Crystal record: CuSnBi (I4mm)

This crystal was modelled from AgSnBi (I4mm) by replacing Ag by Cu.

Structure relaxed by r2SCAN+rVV10 in our DFT code. Also run on that structure: the hybrid HSE06 (our DFT code) and the hybrid N12-SX (VASP). Relaxed separately: rVV10 (our DFT code).

Computing times, on virtual CPUs of a shared AMD EPYC server
Method | k-points | One run
r2SCAN+rVV10 (our DFT code) | 12×12×12 | 60 s on 1 CPU
r2SCAN+rVV10 (VASP) | 12×12×12 | not given
rVV10 (our DFT code) | 12×12×12 | 43 s on 1 CPU
r2SCAN+SOC (VASP) | 12×12×12 | not given
HSE06 (our DFT code) | 10×10×10 | 2.2 min on 6 CPUs
N12-SX (VASP) | 10×10×10 | not given
One run is the wall time to compute the 3-atom cell from scratch, at fixed geometry with those k-points, plus any analysis of its bands, orbitals and charges, which differs between methods. N12-SX (VASP) takes its exact exchange from every second k-point along each axis.

A machine-learned potential finds that this structure, once disturbed, distorts and gains at least 36 meV per atom. The Fermi velocity is from interpolated bands, which at times puts it 10 to 20% too low. HSE06 tends to make a metal's bands too wide and its moments too large, so a GGA is often nearer to measurement. N12-SX tends to make a metal's bands too wide and its moments too large, so a GGA is often nearer to measurement. N12-SX is a screened hybrid of the Minnesota family, on a nonseparable gradient form that was fitted to molecules and solids. The density of states is a broadened average over interpolated bands, and can be 20% or more from the value at the Fermi level itself.

The crystal is tetragonal, I4mm (No. 107), with a = 3.269 Å, c = 12.945 Å. Its sites are Cu 2a (0, 0, 0.0010); Sn 2a (0, 0, 0.6256); Bi 2a (0, 0, 0.3586).

Property | r2SCAN+rVV10 | HSE06 | rVV10 | N12-SX
Formation energy (eV/atom) | 0.221 | n/a | 0.156 | n/a
Volume per atom (Å³) | 23.05 | n/a | 24.46 | n/a
Density of states at E_F (states/eV per atom) | 0.41 | 0.34 | 0.48 | 0.32
Highest phonon at Γ (cm⁻¹) | n/a | n/a | 111 | n/a
Mean Fermi velocity (10⁵ m/s) | 8.8 | 10.4 | 7.9 | 10.7

It has no band gap in r2SCAN+rVV10. It has none in HSE06 or N12-SX either.

At 0 K, rVV10 finds a vibration that is very soft or unstable, though local-orbital LDA in the program SIESTA finds no imaginary vibration at the zone centre. In r2SCAN+rVV10 it is unstable against its elements.